Relaxed structures: Mg4RhCu

In Mg4RhCu, every Cu atom was replaced by Ni, Zn or Au. Each began in the structure of Mg4RhCu, and the atoms and the lattice relaxed within its symmetry.

Mg4RhCu (P4/mmm), relaxed in PBEsol (our DFT code):
{"group": "P4/mmm", "cell": {"a": 3.187, "c": 10.026}, "sites": [["Cu", "1d", 0.5, 0.5, 0.5], ["Mg", "2g", 0, 0, 0.3519], ["Mg", "2h", 0.5, 0.5, 0.1417], ["Rh", "1a", 0, 0, 0]]}

Mg4RhCu (P4/mmm), relaxed in LDA (VASP):
{"group": "P4/mmm", "cell": {"a": 3.156, "c": 9.869}, "sites": [["Cu", "1d", 0.5, 0.5, 0.5], ["Mg", "2g", 0, 0, 0.3523], ["Mg", "2h", 0.5, 0.5, 0.1423], ["Rh", "1a", 0, 0, 0]]}

Mg4RhCu (P4/mmm), relaxed in r2SCAN-L (VASP):
{"group": "P4/mmm", "cell": {"a": 3.201, "c": 9.935}, "sites": [["Cu", "1d", 0.5, 0.5, 0.5], ["Mg", "2g", 0, 0, 0.3503], ["Mg", "2h", 0.5, 0.5, 0.1435], ["Rh", "1a", 0, 0, 0]]}

Mg4RhCu (P4/mmm), relaxed in r2SCAN+SOC (our DFT code):
{"group": "P4/mmm", "cell": {"a": 3.198, "c": 10.04}, "sites": [["Cu", "1d", 0.5, 0.5, 0.5], ["Mg", "2g", 0, 0, 0.3515], ["Mg", "2h", 0.5, 0.5, 0.1415], ["Rh", "1a", 0, 0, 0]]}

Mg4RhCu (P4/mmm), relaxed in HSE06 (our DFT code):
{"group": "P4/mmm", "cell": {"a": 3.199, "c": 10.156}, "sites": [["Cu", "1d", 0.5, 0.5, 0.5], ["Mg", "2g", 0, 0, 0.3495], ["Mg", "2h", 0.5, 0.5, 0.1386], ["Rh", "1a", 0, 0, 0]]}

Mg4RhNi (P4/mmm), relaxed in LDA (VASP):
{"group": "P4/mmm", "cell": {"a": 3.093, "c": 10.058}, "sites": [["Mg", "2g", 0, 0, 0.3596], ["Mg", "2h", 0.5, 0.5, 0.1436], ["Ni", "1d", 0.5, 0.5, 0.5], ["Rh", "1a", 0, 0, 0]]}

Mg4RhNi (P4/mmm), relaxed in r2SCAN-L (VASP):
{"group": "P4/mmm", "cell": {"a": 3.141, "c": 10.061}, "sites": [["Mg", "2g", 0, 0, 0.3575], ["Mg", "2h", 0.5, 0.5, 0.1455], ["Ni", "1d", 0.5, 0.5, 0.5], ["Rh", "1a", 0, 0, 0]]}

Mg4RhNi (P4/mmm), relaxed in r2SCAN+SOC (our DFT code):
{"group": "P4/mmm", "cell": {"a": 3.136, "c": 10.197}, "sites": [["Mg", "2g", 0, 0, 0.3585], ["Mg", "2h", 0.5, 0.5, 0.1429], ["Ni", "1d", 0.5, 0.5, 0.5], ["Rh", "1a", 0, 0, 0]]}

Mg4RhNi (P4/mmm), relaxed in HSE06 (our DFT code):
{"group": "P4/mmm", "cell": {"a": 3.128, "c": 10.343}, "sites": [["Mg", "2g", 0, 0, 0.3603], ["Mg", "2h", 0.5, 0.5, 0.1401], ["Ni", "1d", 0.5, 0.5, 0.5], ["Rh", "1a", 0, 0, 0]]}

Mg4RhZn (P4/mmm), relaxed in PBEsol (our DFT code):
{"group": "P4/mmm", "cell": {"a": 3.221, "c": 10.23}, "sites": [["Mg", "2g", 0, 0, 0.3392], ["Mg", "2h", 0.5, 0.5, 0.1367], ["Rh", "1a", 0, 0, 0], ["Zn", "1d", 0.5, 0.5, 0.5]]}

Mg4RhZn (P4/mmm), relaxed in LDA (VASP):
{"group": "P4/mmm", "cell": {"a": 3.19, "c": 10.05}, "sites": [["Mg", "2g", 0, 0, 0.3401], ["Mg", "2h", 0.5, 0.5, 0.1376], ["Rh", "1a", 0, 0, 0], ["Zn", "1d", 0.5, 0.5, 0.5]]}

Mg4RhZn (P4/mmm), relaxed in r2SCAN+SOC (our DFT code):
{"group": "P4/mmm", "cell": {"a": 3.235, "c": 10.201}, "sites": [["Mg", "2g", 0, 0, 0.3392], ["Mg", "2h", 0.5, 0.5, 0.137], ["Rh", "1a", 0, 0, 0], ["Zn", "1d", 0.5, 0.5, 0.5]]}

Mg4RhZn (P4/mmm), relaxed in HSE06 (our DFT code):
{"group": "P4/mmm", "cell": {"a": 3.242, "c": 10.268}, "sites": [["Mg", "2g", 0, 0, 0.3383], ["Mg", "2h", 0.5, 0.5, 0.1354], ["Rh", "1a", 0, 0, 0], ["Zn", "1d", 0.5, 0.5, 0.5]]}

Mg4RhAu (P4/mmm), relaxed in PBEsol (our DFT code):
{"group": "P4/mmm", "cell": {"a": 3.272, "c": 9.834}, "sites": [["Au", "1d", 0.5, 0.5, 0.5], ["Mg", "2g", 0, 0, 0.3428], ["Mg", "2h", 0.5, 0.5, 0.1406], ["Rh", "1a", 0, 0, 0]]}

Mg4RhAu (P4/mmm), relaxed in LDA (VASP):
{"group": "P4/mmm", "cell": {"a": 3.242, "c": 9.676}, "sites": [["Au", "1d", 0.5, 0.5, 0.5], ["Mg", "2g", 0, 0, 0.3424], ["Mg", "2h", 0.5, 0.5, 0.1412], ["Rh", "1a", 0, 0, 0]]}

Mg4RhAu (P4/mmm), relaxed in r2SCAN+SOC (our DFT code):
{"group": "P4/mmm", "cell": {"a": 3.275, "c": 9.873}, "sites": [["Au", "1d", 0.5, 0.5, 0.5], ["Mg", "2g", 0, 0, 0.3435], ["Mg", "2h", 0.5, 0.5, 0.1404], ["Rh", "1a", 0, 0, 0]]}

Mg4RhAu (P4/mmm), relaxed in HSE06 (our DFT code):
{"group": "P4/mmm", "cell": {"a": 3.273, "c": 9.971}, "sites": [["Au", "1d", 0.5, 0.5, 0.5], ["Mg", "2g", 0, 0, 0.3431], ["Mg", "2h", 0.5, 0.5, 0.1385], ["Rh", "1a", 0, 0, 0]]}

Mg4RhAu (P4/mmm), held on the lattice of Mg4RhCu, relaxed in r2SCAN (our DFT code):
{"group": "P4/mmm", "cell": {"a": 3.197, "c": 10.043}, "sites": [["Au", "1d", 0.5, 0.5, 0.5], ["Mg", "2g", 0, 0, 0.3417], ["Mg", "2h", 0.5, 0.5, 0.1392], ["Rh", "1a", 0, 0, 0]]}

Mg4RhAu (P4/mmm), held on the lattice of Mg4RhCu, relaxed in PBEsol (our DFT code):
{"group": "P4/mmm", "cell": {"a": 3.188, "c": 10.026}, "sites": [["Au", "1d", 0.5, 0.5, 0.5], ["Mg", "2g", 0, 0, 0.3419], ["Mg", "2h", 0.5, 0.5, 0.1395], ["Rh", "1a", 0, 0, 0]]}

Mg4RhAu (P4/mmm), held on the lattice of Mg4RhCu, relaxed in LDA (VASP):
{"group": "P4/mmm", "cell": {"a": 3.156, "c": 9.868}, "sites": [["Au", "1d", 0.5, 0.5, 0.5], ["Mg", "2g", 0, 0, 0.3414], ["Mg", "2h", 0.5, 0.5, 0.14], ["Rh", "1a", 0, 0, 0]]}

Mg4RhAu (P4/mmm), held on the lattice of Mg4RhCu, relaxed in r2SCAN+SOC (our DFT code):
{"group": "P4/mmm", "cell": {"a": 3.198, "c": 10.037}, "sites": [["Au", "1d", 0.5, 0.5, 0.5], ["Mg", "2g", 0, 0, 0.3426], ["Mg", "2h", 0.5, 0.5, 0.1394], ["Rh", "1a", 0, 0, 0]]}

Mg4RhAu (P4/mmm), held on the lattice of Mg4RhCu, relaxed in HSE06 (our DFT code):
{"group": "P4/mmm", "cell": {"a": 3.199, "c": 10.155}, "sites": [["Au", "1d", 0.5, 0.5, 0.5], ["Mg", "2g", 0, 0, 0.3423], ["Mg", "2h", 0.5, 0.5, 0.1374], ["Rh", "1a", 0, 0, 0]]}
